Relaxed structures: AgSn2Se3

Films of AgSn2Se3 with (010) faces were cut to different thicknesses. Each has the bulk's composition, and bare surfaces. The in-plane lattice was held at the bulk's, and all atoms relaxed.

The (010) surface of AgSn2Se3 (Immm), 5.7 Å film, relaxed in r2SCAN (VASP):
12
Lattice="12.3247 0 0 0 4.1341 0 0 0 15.8613" pbc="T T F"
Se 0 0 6.093
Sn 2.059 2.067 6.537
Sn 10.266 2.067 6.537
Se 4.266 0 6.642
Se 8.059 0 6.642
Ag 6.162 2.067 6.94
Ag 0 0 8.921
Se 1.897 2.067 9.219
Se 10.428 2.067 9.219
Sn 4.104 0 9.324
Sn 8.221 0 9.324
Se 6.162 2.067 9.769

The (010) surface of AgSn2Se3 (Immm), 5.7 Å film, relaxed in PBEsol (VASP):
12
Lattice="12.0776 0 0 0 4.0927 0 0 0 15.8613" pbc="T T F"
Se 0 0 6.068
Se 4.22 0 6.616
Se 7.857 0 6.616
Sn 2.036 2.046 6.56
Sn 10.041 2.046 6.56
Ag 6.039 2.046 7.027
Ag 0 0 8.834
Se 1.818 2.046 9.245
Se 10.259 2.046 9.245
Sn 4.002 0 9.302
Sn 8.075 0 9.302
Se 6.039 2.046 9.793

The (010) surface of AgSn2Se3 (Immm), 8.6 Å film, relaxed in r2SCAN (VASP):
18
Lattice="12.3247 0 0 0 4.1341 0 0 0 18.7227" pbc="T T F"
Se 4.217 0 6.544
Se 8.108 0 6.544
Sn 2.137 2.067 6.502
Sn 10.187 2.067 6.502
Ag 6.162 2.067 6.605
Se 0 0 6.764
Ag 0 0 9.361
Sn 4.199 0 9.361
Sn 8.126 0 9.361
Se 2.28 2.067 9.361
Se 6.162 2.067 9.361
Se 10.045 2.067 9.361
Se 0 0 11.959
Ag 6.162 2.067 12.117
Se 4.217 0 12.179
Se 8.108 0 12.179
Sn 2.137 2.067 12.221
Sn 10.187 2.067 12.221

The (010) surface of AgSn2Se3 (Immm), 8.6 Å film, relaxed in PBEsol (VASP):
18
Lattice="12.0776 0 0 0 4.0927 0 0 0 18.7227" pbc="T T F"
Se 4.177 0 6.503
Se 7.901 0 6.503
Sn 2.125 2.046 6.528
Sn 9.953 2.046 6.528
Ag 6.039 2.046 6.651
Se 0 0 6.751
Ag 0 0 9.361
Sn 4.067 0 9.361
Sn 8.011 0 9.361
Se 2.086 2.046 9.361
Se 6.039 2.046 9.361
Se 9.992 2.046 9.361
Se 0 0 11.972
Ag 6.039 2.046 12.072
Se 4.177 0 12.22
Se 7.901 0 12.22
Sn 2.125 2.046 12.194
Sn 9.953 2.046 12.194

The (010) surface of AgSn2Se3 (Immm), 11.4 Å film, relaxed in r2SCAN (VASP):
24
Lattice="12.3247 0 0 0 4.1341 0 0 0 21.584" pbc="T T F"
Sn 2.104 2.067 6.425
Sn 10.221 2.067 6.425
Se 4.29 0 6.533
Se 8.035 0 6.533
Ag 6.162 2.067 6.65
Se 0 0 6.743
Sn 4.135 0 9.195
Sn 8.19 0 9.195
Se 2.189 2.067 9.187
Se 10.136 2.067 9.187
Ag 0 0 9.354
Se 6.162 2.067 9.628
Se 0 0 11.956
Ag 6.162 2.067 12.23
Se 3.974 0 12.397
Se 8.351 0 12.397
Sn 2.028 2.067 12.389
Sn 10.297 2.067 12.389
Se 6.162 2.067 14.841
Ag 0 0 14.934
Se 1.873 2.067 15.05
Se 10.452 2.067 15.05
Sn 4.059 0 15.159
Sn 8.266 0 15.159

The (010) surface of AgSn2Se3 (Immm), 11.4 Å film, relaxed in PBEsol (VASP):
24
Lattice="12.0776 0 0 0 4.0927 0 0 0 21.584" pbc="T T F"
Sn 2.089 2.046 6.467
Sn 9.988 2.046 6.467
Se 4.238 0 6.58
Se 7.839 0 6.58
Se 0 0 6.71
Ag 6.039 2.046 6.779
Se 2.048 2.046 9.224
Se 10.03 2.046 9.224
Ag 0 0 9.322
Sn 4.026 0 9.269
Sn 8.052 0 9.269
Se 6.039 2.046 9.658
Se 0 0 11.926
Sn 2.013 2.046 12.315
Ag 6.039 2.046 12.262
Sn 10.064 2.046 12.315
Se 3.991 0 12.36
Se 8.087 0 12.36
Ag 0 0 14.805
Se 6.039 2.046 14.874
Se 1.8 2.046 15.004
Se 10.277 2.046 15.004
Sn 3.949 0 15.117
Sn 8.128 0 15.117
